Relaxed structures: YSc2In3N6

A uniaxial stress strained YSc2In3N6 along [010]. Positive strain is tensile. Indices refer to the conventional cell of the ordered crystal (C2/m). On the tetragonal axes of the simpler crystal in which Y and Sc aren't told apart, [010] is of the type <110>. The atoms and the rest of the lattice relaxed, so that the only stress is the imposed one.

YSc2In3N6 (C2/m), -0.8% uniaxial strain along [010], relaxed in PBEsol (Quantum ESPRESSO):
{"group": "C2/m", "cell": {"a": 10.394, "b": 4.596, "c": 6.564, "beta": 108.78}, "sites": [["In", "2c", 0, 0, 0.5], ["In", "4i", 0.1663, 0.5, 0.8315], ["N", "2b", 0, 0.5, 0], ["N", "2d", 0, 0.5, 0.5], ["N", "4i", 0.1713, 0, 0.3448], ["N", "4i", 0.1734, 0, 0.8287], ["Sc", "4i", 0.1695, 0.5, 0.3399], ["Y", "2a", 0, 0, 0]]}

YSc2In3N6 (C2/m), +0.8% uniaxial strain along [010], relaxed in PBEsol (Quantum ESPRESSO):
{"group": "C2/m", "cell": {"a": 10.347, "b": 4.67, "c": 6.536, "beta": 108.75}, "sites": [["In", "2c", 0, 0, 0.5], ["In", "4i", 0.1663, 0.5, 0.8315], ["N", "2b", 0, 0.5, 0], ["N", "2d", 0, 0.5, 0.5], ["N", "4i", 0.1714, 0, 0.3448], ["N", "4i", 0.1735, 0, 0.8287], ["Sc", "4i", 0.1692, 0.5, 0.3397], ["Y", "2a", 0, 0, 0]]}

YSc2In3N6 (C2/m), +1.6% uniaxial strain along [010], relaxed in PBEsol (Quantum ESPRESSO):
{"group": "C2/m", "cell": {"a": 10.325, "b": 4.707, "c": 6.523, "beta": 108.73}, "sites": [["In", "2c", 0, 0, 0.5], ["In", "4i", 0.1663, 0.5, 0.8315], ["N", "2b", 0, 0.5, 0], ["N", "2d", 0, 0.5, 0.5], ["N", "4i", 0.1714, 0, 0.3449], ["N", "4i", 0.1735, 0, 0.8287], ["Sc", "4i", 0.169, 0.5, 0.3396], ["Y", "2a", 0, 0, 0]]}

YSc2In3N6 (C2/m), +1.6% uniaxial strain along [010], other dimensions held, relaxed in PBEsol (Quantum ESPRESSO):
{"group": "C2/m", "cell": {"a": 10.37, "b": 4.707, "c": 6.549, "beta": 108.76}, "sites": [["In", "2c", 0, 0, 0.5], ["In", "4i", 0.1662, 0.5, 0.8315], ["N", "2b", 0, 0.5, 0], ["N", "2d", 0, 0.5, 0.5], ["N", "4i", 0.1714, 0, 0.3449], ["N", "4i", 0.1735, 0, 0.8287], ["Sc", "4i", 0.1693, 0.5, 0.3397], ["Y", "2a", 0, 0, 0]]}
